Relaxed structures: Sr2HfZrO6

Biaxial strain was applied to Sr2HfZrO6 in the (001) plane. Positive strain is tensile. Indices refer to the conventional cell of the ordered crystal (P21/c). The atoms and the rest of the lattice relaxed, so that the only stress is the imposed one.

Sr2HfZrO6 (P21/c), relaxed in r2SCAN (VASP):
{"group": "P2_1/c", "cell": {"a": 8.188, "b": 5.78, "c": 5.809, "beta": 90.04}, "sites": [["Hf", "2a", 0, 0, 0], ["O", "4e", 0.0358, 0.2225, 0.2775], ["O", "4e", 0.248, 0.5689, 0.4847], ["O", "4e", 0.4634, 0.2112, 0.2886], ["Sr", "4e", 0.2477, 0.0054, 0.5265], ["Zr", "2b", 0.5, 0, 0]]}

Sr2HfZrO6 (P21/c), relaxed in PBE (VASP):
{"group": "P2_1/c", "cell": {"a": 8.239, "b": 5.814, "c": 5.854, "beta": 90.01}, "sites": [["Hf", "2a", 0, 0, 0], ["O", "4e", 0.0369, 0.2211, 0.2789], ["O", "4e", 0.2484, 0.5708, 0.4835], ["O", "4e", 0.4624, 0.2127, 0.2871], ["Sr", "4e", 0.2483, 0.006, 0.5277], ["Zr", "2b", 0.5, 0, 0]]}

Sr2HfZrO6 (P21/c), +0.8% biaxial strain in the (001) plane, relaxed in r2SCAN (VASP):
{"group": "P2_1/c", "cell": {"a": 8.253, "b": 5.827, "c": 5.775, "beta": 90.03}, "sites": [["Hf", "2a", 0, 0, 0], ["O", "4e", 0.0343, 0.2233, 0.2772], ["O", "4e", 0.248, 0.566, 0.4863], ["O", "4e", 0.4653, 0.2104, 0.2902], ["Sr", "4e", 0.2475, 0.0039, 0.5232], ["Zr", "2b", 0.5, 0, 0]]}

Sr2HfZrO6 (P21/c), +0.8% biaxial strain in the (001) plane, relaxed in PBE (VASP):
{"group": "P2_1/c", "cell": {"a": 8.305, "b": 5.86, "c": 5.82, "beta": 90.0}, "sites": [["Hf", "2a", 0, 0, 0], ["O", "4e", 0.0355, 0.2217, 0.2787], ["O", "4e", 0.2484, 0.5679, 0.485], ["O", "4e", 0.4641, 0.2122, 0.2883], ["Sr", "4e", 0.2482, 0.0046, 0.5243], ["Zr", "2b", 0.5, 0, 0]]}

Sr2HfZrO6 (P21/c), +1.6% biaxial strain in the (001) plane, relaxed in r2SCAN (VASP):
{"group": "P2_1/c", "cell": {"a": 8.319, "b": 5.873, "c": 5.741, "beta": 90.01}, "sites": [["Hf", "2a", 0, 0, 0], ["O", "4e", 0.0327, 0.2233, 0.2777], ["O", "4e", 0.2479, 0.563, 0.4877], ["O", "4e", 0.4671, 0.2097, 0.2917], ["Sr", "4e", 0.2474, 0.0023, 0.5201], ["Zr", "2b", 0.5, 0, 0]]}

Sr2HfZrO6 (P21/c), +1.6% biaxial strain in the (001) plane, relaxed in PBE (VASP):
{"group": "P2_1/c", "cell": {"a": 8.371, "b": 5.907, "c": 5.787, "beta": 90.01}, "sites": [["Hf", "2a", 0, 0, 0], ["O", "4e", 0.0338, 0.2216, 0.7207], ["O", "4e", 0.2483, 0.5648, 0.5136], ["O", "4e", 0.466, 0.2113, 0.7102], ["Sr", "4e", 0.2481, 0.0029, 0.4789], ["Zr", "2b", 0.5, 0, 0]]}

Sr2HfZrO6 (P21/c), +2.4% biaxial strain in the (001) plane, relaxed in r2SCAN (VASP):
{"group": "P2_1/c", "cell": {"a": 8.384, "b": 5.919, "c": 5.707, "beta": 90.01}, "sites": [["Hf", "2a", 0, 0, 0], ["O", "4e", 0.0305, 0.2223, 0.7208], ["O", "4e", 0.2479, 0.5592, 0.5109], ["O", "4e", 0.4696, 0.2081, 0.706], ["Sr", "4e", 0.2472, 0.0002, 0.4831], ["Zr", "2b", 0.5, 0, 0]]}

Sr2HfZrO6 (P21/c), +2.4% biaxial strain in the (001) plane, relaxed in PBE (VASP):
{"group": "P2_1/c", "cell": {"a": 8.437, "b": 5.953, "c": 5.752, "beta": 90.02}, "sites": [["Hf", "2a", 0, 0, 0], ["O", "4e", 0.0318, 0.2207, 0.7193], ["O", "4e", 0.2482, 0.5613, 0.5122], ["O", "4e", 0.4683, 0.21, 0.7081], ["Sr", "4e", 0.248, 0.0009, 0.4821], ["Zr", "2b", 0.5, 0, 0]]}

Sr2HfZrO6 (P21/c), +2.4% biaxial strain in the (001) plane, other dimensions held, relaxed in r2SCAN (VASP):
{"group": "P2_1/c", "cell": {"a": 8.384, "b": 5.919, "c": 5.809, "beta": 90.04}, "sites": [["Hf", "2a", 0, 0, 0], ["O", "4e", 0.0313, 0.2267, 0.274], ["O", "4e", 0.2478, 0.5601, 0.4881], ["O", "4e", 0.4687, 0.2113, 0.2897], ["Sr", "4e", 0.2474, 0.0024, 0.519], ["Zr", "2b", 0.5, 0, 0]]}

Sr2HfZrO6 (P21/c), +2.4% biaxial strain in the (001) plane, other dimensions held, relaxed in PBE (VASP):
{"group": "P2_1/c", "cell": {"a": 8.437, "b": 5.953, "c": 5.854, "beta": 90.01}, "sites": [["Hf", "2a", 0, 0, 0], ["O", "4e", 0.0327, 0.2246, 0.2761], ["O", "4e", 0.2482, 0.5626, 0.4867], ["O", "4e", 0.467, 0.214, 0.2869], ["Sr", "4e", 0.2481, 0.0035, 0.5205], ["Zr", "2b", 0.5, 0, 0]]}
